Relaxed structures: YbCd2Sb2

In YbCd2Sb2, every Cd atom was replaced by Mg, Mn or In. Each began in the structure of YbCd2Sb2, and the atoms and the lattice relaxed within its symmetry.

YbCd2Sb2 (P-3m1), relaxed in PBEsol (our DFT code):
{"group": "P-3m1", "cell": {"a": 4.64, "c": 7.316}, "sites": [["Cd", "2d", "1/3", "2/3", 0.3671], ["Sb", "2d", "1/3", "2/3", 0.7707], ["Yb", "1a", 0, 0, 0]]}

YbCd2Sb2 (P-3m1), relaxed in rVV10 (VASP):
{"group": "P-3m1", "cell": {"a": 4.735, "c": 7.645}, "sites": [["Cd", "2d", "1/3", "2/3", 0.3697], ["Sb", "2d", "1/3", "2/3", 0.769], ["Yb", "1a", 0, 0, 0]]}

YbCd2Sb2 (P-3m1), relaxed in HSE06 (our DFT code):
{"group": "P-3m1", "cell": {"a": 4.693, "c": 7.627}, "sites": [["Cd", "2d", "1/3", "2/3", 0.3684], ["Sb", "2d", "1/3", "2/3", 0.7609], ["Yb", "1a", 0, 0, 0]]}

YbMg2Sb2 (P-3m1), relaxed in r2SCAN (our DFT code):
{"group": "P-3m1", "cell": {"a": 4.647, "c": 7.454}, "sites": [["Mg", "2d", "1/3", "2/3", 0.3666], ["Sb", "2d", "1/3", "2/3", 0.7578], ["Yb", "1a", 0, 0, 0]]}

YbMg2Sb2 (P-3m1), relaxed in PBEsol (our DFT code):
{"group": "P-3m1", "cell": {"a": 4.625, "c": 7.305}, "sites": [["Mg", "2d", "1/3", "2/3", 0.3649], ["Sb", "2d", "1/3", "2/3", 0.7635], ["Yb", "1a", 0, 0, 0]]}

YbMg2Sb2 (P-3m1), relaxed in rVV10 (VASP):
{"group": "P-3m1", "cell": {"a": 4.689, "c": 7.601}, "sites": [["Mg", "2d", "1/3", "2/3", 0.3697], ["Sb", "2d", "1/3", "2/3", 0.7577], ["Yb", "1a", 0, 0, 0]]}

YbMg2Sb2 (P-3m1), relaxed in HSE06 (our DFT code):
{"group": "P-3m1", "cell": {"a": 4.666, "c": 7.56}, "sites": [["Mg", "2d", "1/3", "2/3", 0.3682], ["Sb", "2d", "1/3", "2/3", 0.7535], ["Yb", "1a", 0, 0, 0]]}

YbMn2Sb2 (P-3m1), spin-polarized, not the ground state, relaxed in r2SCAN (our DFT code):
{"group": "P-3m1", "cell": {"a": 4.53, "c": 7.373}, "sites": [["Mn", "2d", "1/3", "2/3", 0.3714], ["Sb", "2d", "1/3", "2/3", 0.7551], ["Yb", "1a", 0, 0, 0]]}

YbMn2Sb2 (P-3m1), spin-polarized, not the ground state, relaxed in PBEsol (our DFT code):
{"group": "P-3m1", "cell": {"a": 4.163, "c": 7.282}, "sites": [["Mn", "2d", "1/3", "2/3", 0.3903], ["Sb", "2d", "1/3", "2/3", 0.743], ["Yb", "1a", 0, 0, 0]]}

YbMn2Sb2 (P-3m1), spin-polarized, not the ground state, relaxed in rVV10 (VASP) (doubtful: it relaxed to a cell whose proportions differ from the given one's by over 8%):
{"group": "P-3m1", "cell": {"a": 4.298, "c": 7.685}, "sites": [["Mn", "2d", "1/3", "2/3", 0.3928], ["Sb", "2d", "1/3", "2/3", 0.7404], ["Yb", "1a", 0, 0, 0]]}

YbMn2Sb2 (P-3m1), spin-polarized, not the ground state, relaxed in HSE06 (our DFT code):
{"group": "P-3m1", "cell": {"a": 4.618, "c": 7.521}, "sites": [["Mn", "2d", "1/3", "2/3", 0.3692], ["Sb", "2d", "1/3", "2/3", 0.751], ["Yb", "1a", 0, 0, 0]]}

YbIn2Sb2 (P-3m1), unstable to distortion according to a learned potential, relaxed in r2SCAN (our DFT code):
{"group": "P-3m1", "cell": {"a": 4.416, "c": 9.15}, "sites": [["In", "2d", "1/3", "2/3", 0.3667], ["Sb", "2d", "1/3", "2/3", 0.8027], ["Yb", "1a", 0, 0, 0]]}

YbIn2Sb2 (P-3m1), unstable to distortion according to a learned potential, relaxed in PBEsol (our DFT code):
{"group": "P-3m1", "cell": {"a": 4.381, "c": 8.892}, "sites": [["In", "2d", "1/3", "2/3", 0.3735], ["Sb", "2d", "1/3", "2/3", 0.8029], ["Yb", "1a", 0, 0, 0]]}

YbIn2Sb2 (P-3m1), unstable to distortion according to a learned potential, relaxed in rVV10 (VASP) (doubtful: it relaxed to a cell whose proportions differ from the given one's by over 8%):
{"group": "P-3m1", "cell": {"a": 4.667, "c": 8.698}, "sites": [["In", "2d", "1/3", "2/3", 0.369], ["Sb", "2d", "1/3", "2/3", 0.7986], ["Yb", "1a", 0, 0, 0]]}

YbIn2Sb2 (P-3m1), unstable to distortion according to a learned potential, relaxed in HSE06 (our DFT code):
{"group": "P-3m1", "cell": {"a": 4.512, "c": 8.949}, "sites": [["In", "2d", "1/3", "2/3", 0.3666], ["Sb", "2d", "1/3", "2/3", 0.7901], ["Yb", "1a", 0, 0, 0]]}

YbIn2Sb2 (P-3m1), held on the lattice of YbCd2Sb2, relaxed in r2SCAN (our DFT code):
{"group": "P-3m1", "cell": {"a": 4.682, "c": 7.489}, "sites": [["In", "2d", "1/3", "2/3", 0.3677], ["Sb", "2d", "1/3", "2/3", 0.7922], ["Yb", "1a", 0, 0, 0]]}

YbIn2Sb2 (P-3m1), held on the lattice of YbCd2Sb2, relaxed in PBEsol (our DFT code):
{"group": "P-3m1", "cell": {"a": 4.64, "c": 7.316}, "sites": [["In", "2d", "1/3", "2/3", 0.3671], ["Sb", "2d", "1/3", "2/3", 0.7984], ["Yb", "1a", 0, 0, 0]]}

YbIn2Sb2 (P-3m1), held on the lattice of YbCd2Sb2, relaxed in rVV10 (VASP):
{"group": "P-3m1", "cell": {"a": 4.734, "c": 7.645}, "sites": [["In", "2d", "1/3", "2/3", 0.3702], ["Sb", "2d", "1/3", "2/3", 0.7936], ["Yb", "1a", 0, 0, 0]]}

YbIn2Sb2 (P-3m1), held on the lattice of YbCd2Sb2, relaxed in HSE06 (our DFT code):
{"group": "P-3m1", "cell": {"a": 4.693, "c": 7.626}, "sites": [["In", "2d", "1/3", "2/3", 0.3676], ["Sb", "2d", "1/3", "2/3", 0.7782], ["Yb", "1a", 0, 0, 0]]}
